Relaxed structures: Ce2SeF4

The amount of Cl in Ce2SeF4 was varied, by putting it in place of one F atom (6-fold site) in cells of 28 and 7 atoms. In each cell the atoms and the lattice relaxed.

Ce2SeF4 (R-3m), spin-polarized, relaxed in HSE06:
{"group": "R-3m", "cell": {"a": 4.137, "c": 22.96}, "sites": [["Ce", "6c", 0, 0, 0.2438], ["F", "6c", 0, 0, 0.1393], ["F", "6c", 0, 0, 0.4305], ["Se", "3a", 0, 0, 0]]}

Cl substituting for F (6-fold site) in Ce2SeF4 (R-3m), 25% Cl, spin-polarized, relaxed in PBEsol:
7
Lattice="2.1936 3.7994 0 -2.1936 3.7994 0 0 -2.5329 7.4148" pbc="T T T"
Ce 0 5.066 1.772
Cl 0 2.533 2.465
F 0 0 3.135
F 0 5.066 4.197
Ce 0 0 5.347
F 0 2.533 5.368
Se 0 5.066 7.374

Cl substituting for F (6-fold site) in Ce2SeF4 (R-3m), 25% Cl, spin-polarized, relaxed in r2SCAN:
7
Lattice="2.2249 3.8536 0 -2.2249 3.8536 0 0 -2.569 7.5222" pbc="T T T"
Ce 0 5.138 1.811
Cl 0 2.569 2.514
F 0 0 3.172
F 0 5.138 4.257
Ce 0 0 5.402
F 0 2.569 5.444
Se 0 5.138 7.488

Cl substituting for F (6-fold site) in Ce2SeF4 (R-3m), 25% Cl, spin-polarized, relaxed in HSE06:
7
Lattice="2.2319 3.8658 0 -2.2319 3.8658 0 0 -2.5772 7.4629" pbc="T T T"
Ce 0 5.154 1.794
Cl 0 2.577 2.449
F 0 0 3.182
F 0 5.154 4.188
Ce 0 0 5.392
F 0 2.577 5.415
Se 0 5.154 7.432
